Relaxed structures: Na2ZnO2

One point defect at a time was put into Na2ZnO2: Na vacancy (site 1 of 2); Na vacancy (site 2 of 2); O interstitial. The perfect cell has 40 atoms. Its lattice was held, and the atoms relaxed.

Na2ZnO2 (P21/c), relaxed in r2SCAN+rVV10:
{"group": "P2_1/c", "cell": {"a": 7.656, "b": 5.932, "c": 5.648, "beta": 95.18}, "sites": [["Na", "4e", 0.028, 0.7418, 0.5085], ["Na", "4e", 0.3247, 0.1483, 0.4342], ["O", "4e", 0.1481, 0.0352, 0.7527], ["O", "4e", 0.4391, 0.6193, 0.7029], ["Zn", "4e", 0.3644, 0.6086, 0.3565]]}

A neutral Na vacancy (site 1 of 2) in Na2ZnO2 (P21/c), 40-atom cell, spin-polarized, relaxed in r2SCAN:
39
Lattice="0.5027 5.9511 -5.6523 0.5027 -5.9511 -5.6523 -7.184 0 -5.6514" pbc="T T T"
Na -6.207 -1.491 -14.043
O -5.359 0.253 -12.685
O -2.184 0.677 -12.434
Zn -3.762 -0.636 -12.139
Na -4.141 2.095 -11.693
Na -6.473 4.472 -11.392
Na -6.454 -1.455 -11.016
Na -1.516 -2.118 -10.857
Zn -1.866 0.628 -10.465
O -3.415 -0.743 -10.173
O -5.57 -3.301 -9.956
O -0.259 -0.2 -9.881
O -5.66 2.763 -9.895
O -2.537 -3.702 -9.58
O -2.534 2.254 -9.63
Zn -4.106 -2.338 -9.265
Zn -4.063 3.634 -9.32
Na -4.422 -5.116 -8.906
Na -4.461 0.856 -8.91
Na 0.602 1.792 -8.483
Na -1.739 -0.863 -8.057
Na -1.422 5.029 -8.049
Zn -2.107 -3.635 -7.654
Zn -2.193 2.327 -7.673
O -3.694 3.702 -7.387
O -3.638 -2.256 -7.337
O -0.519 -2.761 -7.056
O -5.908 0.297 -7.012
O -0.633 3.085 -6.95
O -2.857 0.715 -6.819
Zn -4.359 -0.657 -6.546
Na -4.694 2.128 -6.078
Na 0.274 -4.525 -5.672
Na 0.285 1.401 -5.704
Na -2.037 -2.075 -5.277
Zn -2.463 0.659 -4.86
O -3.96 -0.735 -4.599
O -0.838 -0.136 -4.345
Na 0.037 1.512 -2.893

A neutral Na vacancy (site 1 of 2) in Na2ZnO2 (P21/c), 40-atom cell, spin-polarized, relaxed in PBEsol:
39
Lattice="0.5074 5.9532 -5.6807 0.5074 -5.9532 -5.6807 -7.1965 0 -5.675" pbc="T T T"
Na -6.204 -1.493 -14.104
O -5.356 0.258 -12.749
O -2.17 0.686 -12.471
Zn -3.755 -0.63 -12.205
Na -4.147 2.107 -11.772
Na -6.47 4.476 -11.454
Na -6.45 -1.451 -11.052
Na -1.497 -2.133 -10.879
Zn -1.866 0.623 -10.502
O -3.419 -0.755 -10.241
O -5.57 -3.303 -10.008
O -5.666 2.759 -9.95
O -0.256 -0.199 -9.92
O -2.527 2.245 -9.653
O -2.53 -3.719 -9.605
Zn -4.067 3.625 -9.377
Zn -4.1 -2.351 -9.316
Na -4.437 -5.136 -8.974
Na -4.47 0.838 -8.967
Na 0.605 1.828 -8.528
Na -1.73 -0.845 -8.065
Na -1.415 5.043 -8.079
Zn -2.107 -3.632 -7.682
Zn -2.202 2.338 -7.694
O -3.645 -2.247 -7.393
O -3.713 3.716 -7.445
O -0.517 -2.761 -7.085
O -5.922 0.297 -7.048
O -0.636 3.094 -6.978
O -2.858 0.727 -6.831
Zn -4.367 -0.648 -6.582
Na -4.717 2.14 -6.131
Na 0.275 -4.534 -5.703
Na 0.277 1.396 -5.739
Na -2.035 -2.088 -5.285
Zn -2.466 0.651 -4.879
O -3.968 -0.751 -4.637
O -0.838 -0.14 -4.366
Na 0.034 1.505 -2.91

A neutral Na vacancy (site 1 of 2) in Na2ZnO2 (P21/c), 40-atom cell, spin-polarized, relaxed in r2SCAN+rVV10:
39
Lattice="0.5048 5.9315 -5.6252 0.5048 -5.9315 -5.6252 -7.1515 0 -5.6188" pbc="T T T"
Na -6.168 -1.49 -13.97
O -5.335 0.252 -12.618
O -2.162 0.664 -12.382
Zn -3.741 -0.639 -12.075
Na -4.12 2.084 -11.625
Na -6.437 4.46 -11.328
Na -6.417 -1.448 -10.962
Na -1.501 -2.105 -10.811
Zn -1.849 0.631 -10.414
O -3.394 -0.731 -10.111
O -5.548 -3.291 -9.901
O -0.245 -0.2 -9.832
O -5.635 2.754 -9.842
O -2.517 2.256 -9.592
O -2.521 -3.68 -9.541
Zn -4.042 3.629 -9.269
Zn -4.091 -2.324 -9.213
Na -4.443 0.86 -8.859
Na -4.4 -5.093 -8.85
Na 0.601 1.779 -8.445
Na -1.723 -0.867 -8.023
Na -1.397 5.01 -8.012
Zn -2.09 -3.627 -7.617
Zn -2.175 2.314 -7.637
O -3.617 -2.259 -7.289
O -3.676 3.68 -7.337
O -0.506 -2.749 -7.022
O -5.888 0.294 -6.979
O -0.618 3.076 -6.918
O -2.841 0.704 -6.793
Zn -4.342 -0.66 -6.513
Na -4.672 2.113 -6.036
Na 0.287 1.395 -5.677
Na 0.273 -4.511 -5.647
Na -2.02 -2.061 -5.255
Zn -2.447 0.661 -4.835
O -3.945 -0.723 -4.568
O -0.826 -0.139 -4.323
Na 0.034 1.513 -2.881

A neutral Na vacancy (site 2 of 2) in Na2ZnO2 (P21/c), 40-atom cell, spin-polarized, relaxed in r2SCAN:
39
Lattice="0.5027 5.9511 -5.6523 0.5027 -5.9511 -5.6523 -7.184 0 -5.6514" pbc="T T T"
Na -6.22 1.447 -14.198
Na -6.189 -1.516 -14.03
O -5.462 0.172 -12.49
O -2.193 0.705 -12.347
Zn -3.779 -0.602 -12.153
Na -4.171 2.077 -11.713
Na -6.559 -1.386 -11.253
Na -6.445 4.54 -11.235
Na -1.502 -2.062 -10.966
Zn -1.842 0.633 -10.41
O -3.345 -0.756 -10.159
O -5.704 -3.03 -9.983
O -0.211 -0.177 -9.858
O -5.681 2.789 -9.851
O -2.438 -3.637 -9.637
O -2.564 2.235 -9.597
Zn -4.05 -2.413 -9.33
Zn -4.068 3.636 -9.283
Na -4.438 0.857 -8.914
Na -6.764 -1.527 -8.447
Na -1.776 -0.912 -8.094
Na -1.829 5.095 -8.115
Zn -2.192 -3.669 -7.685
Zn -2.081 2.312 -7.68
O -3.695 -2.278 -7.38
O -3.645 3.716 -7.35
O -0.579 -2.779 -7.09
O -5.916 0.212 -7.077
O -0.508 3.198 -7.082
O -2.777 0.723 -6.788
Zn -4.312 -0.65 -6.513
Na -4.672 2.089 -6.024
Na 0.28 -4.487 -5.705
Na 0.215 1.469 -5.682
Na -2.039 -2.141 -5.267
Zn -2.477 0.63 -4.805
O -3.882 -0.801 -4.601
O -0.84 -0.182 -4.225
Na -0.002 1.559 -2.875

A neutral Na vacancy (site 2 of 2) in Na2ZnO2 (P21/c), 40-atom cell, spin-polarized, relaxed in PBEsol:
39
Lattice="0.5074 5.9532 -5.6807 0.5074 -5.9532 -5.6807 -7.1965 0 -5.675" pbc="T T T"
Na -6.199 1.433 -14.276
Na -6.185 -1.521 -14.091
O -5.466 0.174 -12.548
O -2.198 0.722 -12.391
Zn -3.781 -0.599 -12.208
Na -4.175 2.09 -11.784
Na -6.555 -1.383 -11.298
Na -6.443 4.545 -11.283
Na -1.495 -2.081 -10.997
Zn -1.84 0.625 -10.456
O -3.345 -0.771 -10.224
O -5.707 -3.033 -10.029
O -0.202 -0.175 -9.906
O -5.688 2.79 -9.901
O -2.434 -3.654 -9.659
O -2.562 2.225 -9.628
Zn -4.05 -2.426 -9.378
Zn -4.071 3.632 -9.336
Na -4.449 0.841 -8.984
Na -6.774 -1.536 -8.483
Na -1.769 -0.897 -8.113
Na -1.831 5.117 -8.132
Zn -2.19 -3.661 -7.708
Zn -2.083 2.322 -7.715
O -3.701 -2.27 -7.43
O -3.657 3.731 -7.405
O -0.574 -2.778 -7.119
O -5.923 0.212 -7.117
O -0.514 3.207 -7.108
O -2.775 0.739 -6.803
Zn -4.316 -0.643 -6.556
Na -4.684 2.105 -6.077
Na 0.277 -4.488 -5.738
Na 0.206 1.466 -5.723
Na -2.036 -2.154 -5.269
Zn -2.487 0.623 -4.821
O -3.894 -0.814 -4.647
O -0.845 -0.184 -4.243
Na -0.009 1.56 -2.897

A neutral Na vacancy (site 2 of 2) in Na2ZnO2 (P21/c), 40-atom cell, spin-polarized, relaxed in r2SCAN+rVV10:
39
Lattice="0.5048 5.9315 -5.6252 0.5048 -5.9315 -5.6252 -7.1515 0 -5.6188" pbc="T T T"
Na -6.194 1.449 -14.121
Na -6.153 -1.512 -13.954
O -5.434 0.174 -12.426
O -2.167 0.69 -12.291
Zn -3.755 -0.603 -12.093
Na -4.152 2.066 -11.646
Na -6.524 -1.382 -11.194
Na -6.406 4.527 -11.174
Na -1.483 -2.045 -10.922
Zn -1.826 0.637 -10.354
O -3.327 -0.745 -10.099
O -5.676 -3.025 -9.932
O -0.2 -0.18 -9.808
O -5.658 2.777 -9.798
O -2.415 -3.613 -9.597
O -2.549 2.239 -9.559
Zn -4.029 -2.402 -9.282
Zn -4.051 3.63 -9.231
Na -4.419 0.861 -8.862
Na -6.723 -1.522 -8.403
Na -1.761 -0.918 -8.06
Na -1.808 5.067 -8.081
Zn -2.178 -3.664 -7.647
Zn -2.062 2.298 -7.644
O -3.677 -2.278 -7.333
O -3.621 3.692 -7.299
O -0.57 -2.768 -7.054
O -0.49 3.186 -7.053
O -5.893 0.216 -7.04
O -2.758 0.711 -6.762
Zn -4.294 -0.651 -6.477
Na -4.652 2.074 -5.985
Na 0.278 -4.476 -5.679
Na 0.214 1.462 -5.654
Na -2.029 -2.123 -5.247
Zn -2.461 0.634 -4.78
O -3.874 -0.781 -4.563
O -0.83 -0.185 -4.206
Na -0.006 1.556 -2.862

A neutral O interstitial in Na2ZnO2 (P21/c), 40-atom cell, relaxed in r2SCAN:
41
Lattice="0.5027 5.9511 -5.6523 0.5027 -5.9511 -5.6523 -7.184 0 -5.6514" pbc="T T T"
Na -6.066 -1.462 -14.118
O -6.478 -3.058 -12.705
O -5.305 0.248 -12.686
O -2.132 0.687 -12.395
Zn -3.728 -0.645 -12.11
Na -4.089 2.085 -11.681
Na -6.424 4.413 -11.263
Na -6.336 -1.428 -11.171
Na -1.479 -2.116 -10.915
Zn -1.799 0.618 -10.449
O -3.343 -0.754 -10.156
O -0.2 -0.249 -9.866
O -5.553 2.709 -9.943
O -5.581 -3.245 -9.749
O -2.455 2.214 -9.575
O -2.368 -3.689 -9.547
Zn -3.969 -2.369 -9.268
Zn -4 3.574 -9.275
Na -4.342 -5.083 -8.864
Na -4.315 0.821 -8.835
Na 0.595 1.518 -8.475
Na -6.677 -1.62 -8.408
Na -1.762 -0.826 -8.082
Na -1.707 5.062 -8.082
Zn -2.129 -3.645 -7.619
Zn -2.09 2.324 -7.621
O -3.549 -2.259 -7.301
O -3.577 3.711 -7.339
O -5.874 0.058 -7.055
O -0.469 3.143 -7.058
O -0.684 -2.515 -6.903
O -2.785 0.735 -6.758
Zn -4.256 -0.668 -6.402
Na -4.844 2.182 -6.196
Na 0.356 1.408 -5.711
Na 0.407 -4.683 -5.597
Na -2.003 -2.078 -5.128
Zn -2.33 0.648 -4.833
O -3.845 -0.738 -4.461
O -0.725 -0.247 -4.258
Na 0.186 1.382 -2.966

A neutral O interstitial in Na2ZnO2 (P21/c), 40-atom cell, relaxed in PBEsol:
41
Lattice="0.5074 5.9532 -5.6807 0.5074 -5.9532 -5.6807 -7.1965 0 -5.675" pbc="T T T"
Na -6.048 -1.46 -14.189
O -6.519 -3.047 -12.776
O -5.306 0.252 -12.753
O -2.128 0.694 -12.435
Zn -3.726 -0.638 -12.178
Na -4.102 2.098 -11.759
Na -6.419 4.418 -11.315
Na -6.335 -1.427 -11.224
Na -1.468 -2.131 -10.944
Zn -1.798 0.609 -10.492
O -3.347 -0.767 -10.226
O -5.553 2.707 -9.993
O -0.192 -0.251 -9.912
O -5.589 -3.244 -9.807
O -2.367 -3.705 -9.577
O -2.445 2.198 -9.597
Zn -3.972 -2.376 -9.325
Zn -3.994 3.564 -9.328
Na -4.354 -5.098 -8.934
Na -4.317 0.805 -8.895
Na 0.594 1.523 -8.525
Na -6.669 -1.618 -8.439
Na -1.753 -0.818 -8.098
Na -1.698 5.077 -8.097
Zn -2.151 -3.642 -7.647
Zn -2.089 2.331 -7.646
O -3.573 -2.247 -7.361
O -3.587 3.721 -7.393
O -5.876 0.068 -7.086
O -0.464 3.148 -7.088
O -0.708 -2.525 -6.913
O -2.775 0.745 -6.767
Zn -4.257 -0.659 -6.435
Na -4.849 2.192 -6.239
Na 0.355 1.406 -5.743
Na 0.397 -4.678 -5.638
Na -1.99 -2.096 -5.116
Zn -2.329 0.639 -4.845
O -3.85 -0.752 -4.499
O -0.72 -0.246 -4.271
Na 0.182 1.391 -2.982

A neutral O interstitial in Na2ZnO2 (P21/c), 40-atom cell, relaxed in r2SCAN+rVV10:
41
Lattice="0.5048 5.9315 -5.6252 0.5048 -5.9315 -5.6252 -7.1515 0 -5.6188" pbc="T T T"
Na -6.032 -1.455 -14.049
O -6.414 -3.043 -12.633
O -5.281 0.25 -12.62
O -2.114 0.673 -12.343
Zn -3.711 -0.649 -12.048
Na -4.066 2.074 -11.617
Na -6.391 4.403 -11.204
Na -6.294 -1.418 -11.106
Na -1.461 -2.099 -10.87
Zn -1.787 0.62 -10.397
O -3.328 -0.742 -10.096
O -5.533 2.699 -9.891
O -0.192 -0.251 -9.818
O -5.555 -3.238 -9.692
O -2.346 -3.666 -9.508
O -2.442 2.217 -9.538
Zn -3.947 -2.357 -9.214
Zn -3.985 3.567 -9.224
Na -4.319 -5.061 -8.806
Na -4.303 0.827 -8.783
Na -6.646 -1.616 -8.364
Na 0.593 1.513 -8.435
Na -1.692 5.035 -8.05
Na -1.744 -0.83 -8.046
Zn -2.102 -3.641 -7.582
Zn -2.075 2.31 -7.586
O -3.519 -2.26 -7.251
O -3.558 3.689 -7.291
O -5.854 0.058 -7.018
O -0.46 3.135 -7.025
O -0.657 -2.512 -6.871
O -2.771 0.722 -6.734
Zn -4.24 -0.673 -6.367
Na -4.816 2.165 -6.147
Na 0.352 1.402 -5.685
Na 0.404 -4.664 -5.57
Na -1.992 -2.067 -5.115
Zn -2.318 0.649 -4.811
O -3.83 -0.726 -4.428
O -0.717 -0.25 -4.24
Na 0.177 1.382 -2.952
